Relaxed structures: Ta2GaC

The outermost plane of Ga on both faces of a (10-10) film of Ta2GaC was replaced by Li, Mg or In. The film has 24 atoms in its cell. They relaxed, at the in-plane lattice that an earlier step gave it.

A (10-10) film of Ta2GaC, about 8 Å thick (on the ordered crystal's own axes), relaxed in PBEsol (VASP):
24
Lattice="3.0956 0 0 0 13.5324 0 0 0 20.1516" pbc="T T F"
Ga 0 3.383 6.615
Ta 0 8.487 6.834
Ta 0 11.811 6.834
C 1.548 7.091 7.273
C 1.548 13.207 7.273
Ta 0 0.959 8.07
Ta 0 5.807 8.07
Ga 0 10.149 8.796
Ga 1.548 3.383 8.906
Ta 1.548 8.029 9.366
Ta 1.548 12.269 9.366
C 0 0 10.076
C 0 6.766 10.076
Ta 1.548 1.263 10.786
Ta 1.548 5.503 10.786
Ga 1.548 10.149 11.245
Ga 0 3.383 11.356
Ta 0 7.725 12.082
Ta 0 12.573 12.082
C 1.548 0.325 12.879
C 1.548 6.441 12.879
Ta 0 1.721 13.317
Ta 0 5.045 13.317
Ga 0 10.149 13.536

A (10-10) film of Ta2GaC, about 8 Å thick (on the ordered crystal's own axes), with Li for the outermost Ga, relaxed in PBEsol (VASP):
24
Lattice="3.0956 0 0 0 13.5324 0 0 0 19.9644" pbc="T T F"
Li 0 3.383 6.305
Ta 0 8.586 6.768
Ta 0 11.712 6.768
C 1.548 7.188 7.199
C 1.548 13.111 7.199
Ta 0 0.846 8.003
Ta 0 5.92 8.003
Ga 1.548 3.383 8.536
Ga 0 10.149 8.845
Ta 1.548 8.082 9.326
Ta 1.548 12.216 9.326
C 0 0 9.982
C 0 6.766 9.982
Ta 1.548 1.316 10.638
Ta 1.548 5.45 10.638
Ga 0 3.383 11.119
Ga 1.548 10.149 11.429
Ta 0 7.613 11.961
Ta 0 12.686 11.961
C 1.548 0.422 12.765
C 1.548 6.345 12.765
Ta 0 1.82 13.197
Ta 0 4.946 13.197
Li 0 10.149 13.659

A (10-10) film of Ta2GaC, about 8 Å thick (on the ordered crystal's own axes), with Mg for the outermost Ga, relaxed in PBEsol (VASP):
24
Lattice="3.0956 0 0 0 13.5324 0 0 0 19.9644" pbc="T T F"
Mg 0 3.383 6.144
Ta 0 8.575 6.776
Ta 0 11.723 6.776
C 1.548 7.175 7.194
C 1.548 13.123 7.194
Ta 0 0.872 7.979
Ta 0 5.894 7.979
Ga 1.548 3.383 8.63
Ga 0 10.149 8.851
Ta 1.548 8.057 9.312
Ta 1.548 12.241 9.312
C 0 0 9.982
C 0 6.766 9.982
Ta 1.548 1.291 10.653
Ta 1.548 5.475 10.653
Ga 0 3.383 11.114
Ga 1.548 10.149 11.334
Ta 0 7.638 11.985
Ta 0 12.66 11.985
C 1.548 0.409 12.77
C 1.548 6.357 12.77
Ta 0 1.809 13.188
Ta 0 4.957 13.188
Mg 0 10.149 13.821

A (10-10) film of Ta2GaC, about 8 Å thick (on the ordered crystal's own axes), with In for the outermost Ga, relaxed in PBEsol (VASP):
24
Lattice="3.0956 0 0 0 13.5324 0 0 0 19.9644" pbc="T T F"
In 0 3.383 6.121
Ta 0 8.554 6.754
Ta 0 11.745 6.754
C 1.548 7.15 7.185
C 1.548 13.148 7.185
Ta 0 0.891 7.979
Ta 0 5.875 7.979
Ga 1.548 3.383 8.702
Ga 0 10.149 8.789
Ta 1.548 8.05 9.297
Ta 1.548 12.249 9.297
C 0 0 9.982
C 0 6.766 9.982
Ta 1.548 1.284 10.667
Ta 1.548 5.482 10.667
Ga 0 3.383 11.176
Ga 1.548 10.149 11.262
Ta 0 7.657 11.986
Ta 0 12.641 11.986
C 1.548 0.384 12.779
C 1.548 6.382 12.779
Ta 0 1.788 13.21
Ta 0 4.978 13.21
In 0 10.149 13.844
